Relaxed structures: Sn3SiC4

Biaxial strain was applied to Sn3SiC4 in the (001) plane. Positive strain is tensile. Indices refer to the conventional cell of the ordered crystal (P-43m). The atoms and the rest of the lattice relaxed, so that the only stress is the imposed one.

Sn3SiC4 (P-43m), -0.75% biaxial strain in the (001) plane, relaxed in PBEsol (VASP):
{"group": "P-42m", "cell": {"a": 4.821, "c": 4.89}, "sites": [["C", "4n", 0.271, 0.271, 0.7293], ["Si", "1b", 0.5, 0.5, 0.5], ["Sn", "1c", 0, 0, 0.5], ["Sn", "2e", 0, 0.5, 0]]}

Sn3SiC4 (P-43m), -0.75% biaxial strain in the (001) plane, relaxed in PBE (GPAW):
{"group": "P-42m", "cell": {"a": 4.862, "c": 4.929}, "sites": [["C", "4n", 0.271, 0.271, 0.7293], ["Si", "1b", 0.5, 0.5, 0.5], ["Sn", "1c", 0, 0, 0.5], ["Sn", "2e", 0, 0.5, 0]]}

Sn3SiC4 (P-43m), +0.75% biaxial strain in the (001) plane, relaxed in PBEsol (VASP):
{"group": "P-42m", "cell": {"a": 4.894, "c": 4.825}, "sites": [["C", "4n", 0.2708, 0.2708, 0.729], ["Si", "1b", 0.5, 0.5, 0.5], ["Sn", "1c", 0, 0, 0.5], ["Sn", "2e", 0, 0.5, 0]]}

Sn3SiC4 (P-43m), +0.75% biaxial strain in the (001) plane, relaxed in PBE (GPAW):
{"group": "P-42m", "cell": {"a": 4.935, "c": 4.867}, "sites": [["C", "4n", 0.2708, 0.2708, 0.729], ["Si", "1b", 0.5, 0.5, 0.5], ["Sn", "1c", 0, 0, 0.5], ["Sn", "2e", 0, 0.5, 0]]}

Sn3SiC4 (P-43m), +1.5% biaxial strain in the (001) plane, relaxed in PBEsol (VASP):
{"group": "P-42m", "cell": {"a": 4.931, "c": 4.791}, "sites": [["C", "4n", 0.2707, 0.2707, 0.7288], ["Si", "1b", 0.5, 0.5, 0.5], ["Sn", "1c", 0, 0, 0.5], ["Sn", "2e", 0, 0.5, 0]]}

Sn3SiC4 (P-43m), +1.5% biaxial strain in the (001) plane, relaxed in PBE (GPAW):
{"group": "P-42m", "cell": {"a": 4.972, "c": 4.836}, "sites": [["C", "4n", 0.2707, 0.2707, 0.7289], ["Si", "1b", 0.5, 0.5, 0.5], ["Sn", "1c", 0, 0, 0.5], ["Sn", "2e", 0, 0.5, 0]]}

Sn3SiC4 (P-43m), +1.5% biaxial strain in the (001) plane, other dimensions held, relaxed in PBEsol (VASP):
{"group": "P-42m", "cell": {"a": 4.931, "c": 4.858}, "sites": [["C", "4n", 0.2707, 0.2707, 0.7291], ["Si", "1b", 0.5, 0.5, 0.5], ["Sn", "1c", 0, 0, 0.5], ["Sn", "2e", 0, 0.5, 0]]}

Sn3SiC4 (P-43m), +1.5% biaxial strain in the (001) plane, other dimensions held, relaxed in PBE (GPAW):
{"group": "P-42m", "cell": {"a": 4.972, "c": 4.899}, "sites": [["C", "4n", 0.2707, 0.2707, 0.7291], ["Si", "1b", 0.5, 0.5, 0.5], ["Sn", "1c", 0, 0, 0.5], ["Sn", "2e", 0, 0.5, 0]]}
